Relaxed structures: Ti2PtPdSi2

Films of Ti2PtPdSi2 with (100) faces were cut to different thicknesses. Each has the bulk's composition, and bare surfaces. Indices refer to the conventional cell of the ordered crystal (Pmn21). The in-plane lattice was held at the bulk's, and all atoms relaxed.

The (100) surface of Ti2PtPdSi2 (Pmn21), 3.8 Å film, relaxed in PBE (Quantum ESPRESSO):
12
Lattice="6.3604 0 0 0 7.4093 0 0 0 14.9031" pbc="T T F"
Pd 3.77 7.026 6.079
Si 6.284 6.943 6.247
Pt 0.398 4.204 6.417
Si 2.907 4.001 6.496
Ti 1.601 1.598 7.05
Ti 4.714 2.16 6.95
Ti 4.76 5.303 7.853
Ti 1.646 5.865 7.953
Si 3.454 0.296 8.407
Pt 5.963 0.499 8.486
Si 0.076 3.238 8.657
Pd 2.59 3.322 8.824

The (100) surface of Ti2PtPdSi2 (Pmn21), 5.7 Å film, relaxed in PBE (Quantum ESPRESSO):
18
Lattice="6.3604 0 0 0 7.4093 0 0 0 16.8061" pbc="T T F"
Si 3.054 4.653 6.398
Si 6.331 6.449 6.374
Pd 3.873 6.95 6.507
Pt 0.636 4.137 6.555
Ti 1.376 1.183 6.731
Ti 4.583 2.579 6.694
Pt 5.779 0.47 8.403
Si 3.325 0.867 8.403
Si 0.108 2.82 8.403
Pd 2.595 3.218 8.403
Ti 4.878 5.047 8.403
Ti 1.727 6.063 8.403
Ti 1.376 1.183 10.075
Ti 4.583 2.579 10.112
Pt 0.636 4.137 10.251
Pd 3.873 6.95 10.299
Si 3.054 4.653 10.408
Si 6.331 6.449 10.432

The (100) surface of Ti2PtPdSi2 (Pmn21), 7.6 Å film, relaxed in PBE (Quantum ESPRESSO):
24
Lattice="6.3604 0 0 0 7.4093 0 0 0 18.7092" pbc="T T F"
Si 0.029 6.414 6.321
Si 3.038 4.645 6.425
Pd 3.933 6.914 6.476
Pt 0.653 4.091 6.581
Ti 1.299 1.207 6.715
Ti 4.594 2.622 6.72
Si 3.268 0.902 8.32
Ti 4.899 5.01 8.304
Pt 5.768 0.513 8.365
Ti 1.759 6.09 8.364
Si 0.09 2.827 8.492
Pd 2.57 3.221 8.508
Si 6.27 6.531 10.217
Pd 3.79 6.926 10.201
Ti 4.602 2.385 10.345
Pt 0.592 4.217 10.344
Ti 1.462 1.306 10.405
Si 3.093 4.607 10.389
Ti 5.061 4.912 11.994
Ti 1.767 6.326 11.989
Pt 5.707 0.387 12.128
Pd 2.428 3.21 12.233
Si 3.322 0.94 12.284
Si 6.331 2.71 12.389
